TaNb2V3Mn6 (Cmmm)

This crystal was modelled from NbVMn2 (P4/mmm) by replacing 33.3% of the Nb by Ta in an ordered pattern.

Our DFT code relaxed the cell in r2SCAN, with our DFT code's soft PAW datasets, plane waves to 500 eV, Gaussian smearing of 0.1 eV. A copy was also relaxed with the hybrid HSE06 (our DFT code) and PBEsol (our DFT code).

Computing times, on virtual CPUs of a shared AMD EPYC server
Method | k-points | One run
r2SCAN (our DFT code) | 8×6×8 | 2.6 min on 1 CPU
PBEsol (our DFT code) | 8×6×8 | 85 s on 1 CPU
MS2 (VASP) | 8×6×8 | not given
HSE06 (our DFT code) | 8×6×8 | 2.2 min on 12 CPUs
One run is the wall time to compute the 12-atom cell from scratch, at fixed geometry with those k-points, plus any analysis of its bands, orbitals and charges, which differs between methods.

The properties listed below are for a state with no moment on Mn. The formation energy's elemental references include antiferromagnetic fcc Mn. HSE06 tends to make a metal's bands too wide and its moments too large, so a GGA is often nearer to measurement. The density of states is a broadened average over interpolated bands, and can be 20% or more from the value at the Fermi level itself.

The crystal is orthorhombic (Cmmm). Its primitive cell in extended XYZ format, in Å:
12
Lattice="-2.9544 -2.9544 0 0 0 -5.919 5.9172 -2.9628 0" pbc="T T T"
V 0 0 -2.96
V 2.959 -2.959 -2.96
V 0.004 -2.958 -2.96
Mn -1.477 -1.477 -4.36
Mn 1.483 -4.438 -4.36
Mn 1.48 -1.48 -4.36
Mn -1.477 -1.477 -1.559
Mn 1.483 -4.438 -1.559
Mn 1.48 -1.48 -1.559
Ta 0 0 0
Nb 2.963 -2.963 0
Nb -0.001 -2.954 0

Formation energy (eV/atom): r2SCAN gives −0.051, HSE06 gives 0.501, PBEsol gives −0.216
Volume per atom (Å³): r2SCAN gives 12.94, HSE06 gives 12.83, PBEsol gives 12.68
Bulk modulus (GPa): PBEsol gives 251
Density of states within 0.4 eV of E_F (states/eV per atom): r2SCAN gives 0.38, HSE06 gives 0.22, PBEsol gives 0.53
Shear modulus (GPa): PBEsol gives 104
Debye temperature from elasticity (K): PBEsol gives 479

It has no band gap in r2SCAN. It has none in HSE06 either.

At 0 K, r2SCAN finds no imaginary vibration at the zone centre.